Relaxed structures: InSeF

Sheets with different numbers of (100) layers were taken from layered InSeF, stacked as in the bulk. Indices refer to the conventional cell of the ordered crystal (C2/m). Each sheet stands free in vacuum, and its atoms and in-plane lattice relaxed.

InSeF (C2/m), relaxed in HSE06+D3 (VASP):
{"group": "C2/m", "cell": {"a": 12.566, "b": 3.877, "c": 5.91, "beta": 112.84}, "sites": [["F", "4i", 0.186, 0, 0.8663], ["In", "4i", 0.2249, 0, 0.2458], ["Se", "4i", 0.1007, 0.5, 0.3244]]}

InSeF (C2/m), relaxed in rev-vdW-DF2 (Quantum ESPRESSO):
{"group": "C2/m", "cell": {"a": 12.258, "b": 3.897, "c": 5.961, "beta": 113.56}, "sites": [["F", "4i", 0.1819, 0, 0.8604], ["In", "4i", 0.2251, 0, 0.2445], ["Se", "4i", 0.0949, 0.5, 0.3183]]}

InSeF (C2/m), relaxed in r2SCAN+D3(BJ) (VASP):
{"group": "C2/m", "cell": {"a": 12.09, "b": 3.853, "c": 5.957, "beta": 113.54}, "sites": [["F", "4i", 0.1838, 0, 0.8628], ["In", "4i", 0.2269, 0, 0.2454], ["Se", "4i", 0.0938, 0.5, 0.3174]]}

InSeF (C2/m), relaxed in LDA (SIESTA):
{"group": "C2/m", "cell": {"a": 11.849, "b": 3.84, "c": 5.91, "beta": 114.05}, "sites": [["F", "4i", 0.1825, 0, 0.8575], ["In", "4i", 0.2259, 0, 0.2442], ["Se", "4i", 0.0886, 0.5, 0.3127]]}

A sheet of InSeF (C2/m), 1 layer, relaxed in HSE06+D3 (VASP):
6
Lattice="5.8494 0 0 0 3.8989 0 0 0 16.4905" pbc="T T F"
Se 1.433 1.949 6.5
F 4.168 0 7.505
In 0.369 0 7.928
In 3.076 1.949 8.562
F 5.127 1.949 8.985
Se 2.013 0 9.99

A sheet of InSeF (C2/m), 1 layer, relaxed in rev-vdW-DF2 (Quantum ESPRESSO):
6
Lattice="5.8759 0 0 0 3.9112 0 0 0 16.4905" pbc="T T F"
Se 1.426 1.956 6.484
F 4.166 0 7.482
In 0.365 0 7.938
In 3.096 1.956 8.552
F 5.171 1.956 9.009
Se 2.035 0 10.006

A sheet of InSeF (C2/m), 1 layer, relaxed in r2SCAN+D3(BJ) (VASP):
6
Lattice="5.85 0 0 0 3.8746 0 0 0 16.4905" pbc="T T F"
Se 1.413 1.937 6.484
F 4.145 0 7.511
In 0.363 0 7.954
In 3.083 1.937 8.536
F 5.151 1.937 8.98
Se 2.033 0 10.007

A sheet of InSeF (C2/m), 1 layer, relaxed in LDA (SIESTA):
6
Lattice="5.794 0 0 0 3.8511 0 0 0 16.4905" pbc="T T F"
Se 1.416 1.926 6.474
F 4.078 0 7.524
In 0.357 0 7.944
In 3.056 1.926 8.546
F 5.129 1.926 8.967
Se 1.997 0 10.017

A sheet of InSeF (C2/m), 2 layers, relaxed in HSE06+D3 (VASP):
12
Lattice="5.874 0 0 0 3.8881 0 0 0 22.0516" pbc="T T F"
Se 1.445 1.944 6.346
F 4.201 0 7.343
In 0.378 0 7.781
In 3.107 1.944 8.392
F 5.159 1.944 8.826
Se 2.041 0 9.824
Se 4.879 0 12.228
F 1.761 1.944 13.226
In 3.814 1.944 13.659
In 0.668 0 14.271
F 2.72 0 14.709
Se 5.475 1.944 15.705

A sheet of InSeF (C2/m), 2 layers, relaxed in rev-vdW-DF2 (Quantum ESPRESSO):
12
Lattice="5.9171 0 0 0 3.9036 0 0 0 22.0516" pbc="T T F"
Se 1.434 1.952 6.434
F 4.205 0 7.419
In 0.363 0 7.893
In 3.128 1.952 8.481
F 5.205 1.952 8.951
Se 2.06 0 9.94
Se 4.912 0 12.112
F 1.767 1.952 13.101
In 3.843 1.952 13.571
In 0.691 0 14.159
F 2.766 0 14.632
Se 5.538 1.952 15.618

A sheet of InSeF (C2/m), 2 layers, relaxed in r2SCAN+D3(BJ) (VASP):
12
Lattice="5.895 0 0 0 3.8627 0 0 0 22.0516" pbc="T T F"
Se 1.412 1.931 6.435
F 4.179 0 7.446
In 0.352 0 7.911
In 3.11 1.931 8.463
F 5.179 1.931 8.92
Se 2.051 0 9.934
Se 4.895 0 12.117
F 1.766 1.931 13.132
In 3.835 1.931 13.589
In 0.698 0 14.141
F 2.766 0 14.606
Se 5.533 1.931 15.617

A sheet of InSeF (C2/m), 2 layers, relaxed in LDA (SIESTA):
12
Lattice="5.8549 0 0 0 3.844 0 0 0 22.0516" pbc="T T F"
Se 1.414 1.922 6.535
F 4.131 0 7.562
In 0.35 0 8.014
In 3.095 1.922 8.572
F 5.17 1.922 9.019
Se 2.036 0 10.053
Se 4.862 0 11.999
F 1.728 1.922 13.032
In 3.803 1.922 13.48
In 0.693 0 14.038
F 2.767 0 14.489
Se 5.484 1.922 15.517
